Crystal record: LaIn2ScO6 (P1)

LaIn2ScO6 was modelled from Y3ScO6 (R-3) by replacing Y by In, then replacing 33.3% of the In by La in an ordered pattern.

HSE06: hybrid DFT (VASP), gave the structure
r2SCAN: meta-GGA DFT (VASP), relaxed for itself
SevenNet-l3i5: machine-learned potential, relaxed for itself

Computing times, on virtual CPUs of a shared Intel Xeon server
Method | k-points | One run
HSE06 (VASP) | 2×2×2 | 26 min on 16 CPUs
r2SCAN (VASP) | 3×3×3 | 3.5 min on 8 CPUs
MGGAC (VASP) | 3×3×3 | 19 min on 2 CPUs
SevenNet-l3i5 | n/a | 2.2 s on 1 CPU
One run is the wall time to compute the 20-atom cell from scratch, at fixed geometry with those k-points, plus any analysis of its bands, orbitals and charges, which differs between methods. Semilocal runs correct the energies, forces and stresses of HSE06 (VASP) for a coarse k-mesh, and a single run's time leaves them out.

The HSE06 k-mesh is coarse, which can put its gap about 0.1 eV off.

Triclinic, P1 (No. 1), with a = 6.467 Å, b = 6.567 Å, c = 6.587 Å, α = 91.1°, β = 91.7°, γ = 91.5°
O (0.692, 0.892, 0.012), (0.303, 0.110, 0.942), (0.051, 0.690, 0.910), (0.960, 0.308, 0.077), (0.895, 0.013, 0.687), (0.081, 0.946, 0.294), (0.199, 0.447, 0.606), (0.803, 0.597, 0.407), (0.574, 0.204, 0.456), (0.402, 0.810, 0.588), (0.435, 0.559, 0.198), (0.584, 0.417, 0.815)
Sc (0.998, 0.998, 0.988), (0.504, 0.508, 0.515)
La (0.948, 0.253, 0.437), (0.438, 0.935, 0.247)
In (0.057, 0.751, 0.573), (0.561, 0.059, 0.752), (0.257, 0.438, 0.942), (0.760, 0.566, 0.054)

Property | Method and value
Band gap (eV) | HSE06 gives 3.84, r2SCAN gives 2.83
Formation energy (eV/atom) | HSE06 gives −2.613, r2SCAN gives −2.774, SevenNet-l3i5 gives −2.482
Volume per atom (Å³) | HSE06 gives 13.97, r2SCAN gives 14.06, SevenNet-l3i5 gives 14.43
Harmonic-mean electron mass (m_e) | r2SCAN gives 0.381

In HSE06 the gap is indirect; the valence edge is mainly O p; the conduction edge is mainly In s and O s.

Its HSE06 energy of mixing from In3ScO6 and La3ScO6 in the R-3 structure is +40 meV/atom.